Relaxed structures: CuGaSe2

In CuGaSe2, every Cu atom was replaced by Li or Ag. Each began in the structure of CuGaSe2, and the atoms and the lattice relaxed within its symmetry.

CuGaSe2 (P3m1), relaxed in LDA (GPAW):
{"group": "P3m1", "cell": {"a": 3.909, "c": 6.401}, "sites": [["Cu", "1a", 0, 0, 0.9967], ["Ga", "1b", "1/3", "2/3", 0.4527], ["Se", "1a", 0, 0, 0.6215], ["Se", "1b", "1/3", "2/3", 0.0866]]}

CuGaSe2 (P3m1), relaxed in MS2 (GPAW):
{"group": "P3m1", "cell": {"a": 3.962, "c": 6.485}, "sites": [["Cu", "1a", 0, 0, 0.9977], ["Ga", "1b", "1/3", "2/3", 0.4522], ["Se", "1a", 0, 0, 0.6187], ["Se", "1b", "1/3", "2/3", 0.0889]]}

CuGaSe2 (P3m1), relaxed in MS-PBEl (VASP):
{"group": "P3m1", "cell": {"a": 3.987, "c": 6.531}, "sites": [["Cu", "1a", 0, 0, 0.9976], ["Ga", "1b", "1/3", "2/3", 0.4515], ["Se", "1a", 0, 0, 0.6183], ["Se", "1b", "1/3", "2/3", 0.0901]]}

CuGaSe2 (P3m1), relaxed in rev-vdW-DF2 (CP2K):
{"group": "P3m1", "cell": {"a": 4.023, "c": 6.57}, "sites": [["Cu", "1a", 0, 0, 0.0021], ["Ga", "1b", "1/3", "2/3", 0.4507], ["Se", "1a", 0, 0, 0.6182], ["Se", "1b", "1/3", "2/3", 0.0865]]}

LiGaSe2 (P3m1), relaxed in PBEsol (our DFT code):
{"group": "P3m1", "cell": {"a": 3.98, "c": 6.679}, "sites": [["Ga", "1b", "1/3", "2/3", 0.4442], ["Li", "1a", 0, 0, 0.0048], ["Se", "1a", 0, 0, 0.6057], ["Se", "1b", "1/3", "2/3", 0.1027]]}

LiGaSe2 (P3m1), relaxed in LDA (GPAW):
{"group": "P3m1", "cell": {"a": 3.947, "c": 6.584}, "sites": [["Ga", "1b", "1/3", "2/3", 0.4456], ["Li", "1a", 0, 0, 0.0037], ["Se", "1a", 0, 0, 0.6084], ["Se", "1b", "1/3", "2/3", 0.0998]]}

LiGaSe2 (P3m1), relaxed in MS2 (GPAW):
{"group": "P3m1", "cell": {"a": 4.0, "c": 6.739}, "sites": [["Ga", "1b", "1/3", "2/3", 0.4446], ["Li", "1a", 0, 0, 0.0045], ["Se", "1a", 0, 0, 0.604], ["Se", "1b", "1/3", "2/3", 0.1045]]}

LiGaSe2 (P3m1), relaxed in MS-PBEl (VASP):
{"group": "P3m1", "cell": {"a": 4.024, "c": 6.862}, "sites": [["Ga", "1b", "1/3", "2/3", 0.4415], ["Li", "1a", 0, 0, 0.0065], ["Se", "1a", 0, 0, 0.6007], ["Se", "1b", "1/3", "2/3", 0.1088]]}

LiGaSe2 (P3m1), relaxed in rev-vdW-DF2 (CP2K):
{"group": "P3m1", "cell": {"a": 4.045, "c": 6.703}, "sites": [["Ga", "1b", "1/3", "2/3", 0.4445], ["Li", "1a", 0, 0, 0.0072], ["Se", "1a", 0, 0, 0.6077], ["Se", "1b", "1/3", "2/3", 0.0981]]}

AgGaSe2 (P3m1), relaxed in r2SCAN (our DFT code):
{"group": "P3m1", "cell": {"a": 4.095, "c": 6.991}, "sites": [["Ag", "1a", 0, 0, 0.9759], ["Ga", "1b", "1/3", "2/3", 0.455], ["Se", "1a", 0, 0, 0.6004], ["Se", "1b", "1/3", "2/3", 0.1262]]}

AgGaSe2 (P3m1), relaxed in LDA (GPAW):
{"group": "P3m1", "cell": {"a": 4.066, "c": 6.754}, "sites": [["Ag", "1a", 0, 0, 0.9828], ["Ga", "1b", "1/3", "2/3", 0.4579], ["Se", "1a", 0, 0, 0.6031], ["Se", "1b", "1/3", "2/3", 0.1137]]}

AgGaSe2 (P3m1), relaxed in MS2 (GPAW):
{"group": "P3m1", "cell": {"a": 4.1, "c": 6.938}, "sites": [["Ag", "1a", 0, 0, 0.9786], ["Ga", "1b", "1/3", "2/3", 0.4564], ["Se", "1a", 0, 0, 0.6011], ["Se", "1b", "1/3", "2/3", 0.1214]]}

AgGaSe2 (P3m1), relaxed in MS-PBEl (VASP):
{"group": "P3m1", "cell": {"a": 4.149, "c": 6.938}, "sites": [["Ag", "1a", 0, 0, 0.9823], ["Ga", "1b", "1/3", "2/3", 0.4553], ["Se", "1a", 0, 0, 0.6003], ["Se", "1b", "1/3", "2/3", 0.1196]]}

AgGaSe2 (P3m1), relaxed in rev-vdW-DF2 (CP2K):
{"group": "P3m1", "cell": {"a": 4.175, "c": 6.979}, "sites": [["Ag", "1a", 0, 0, 0.9831], ["Ga", "1b", "1/3", "2/3", 0.4563], ["Se", "1a", 0, 0, 0.6004], ["Se", "1b", "1/3", "2/3", 0.1177]]}
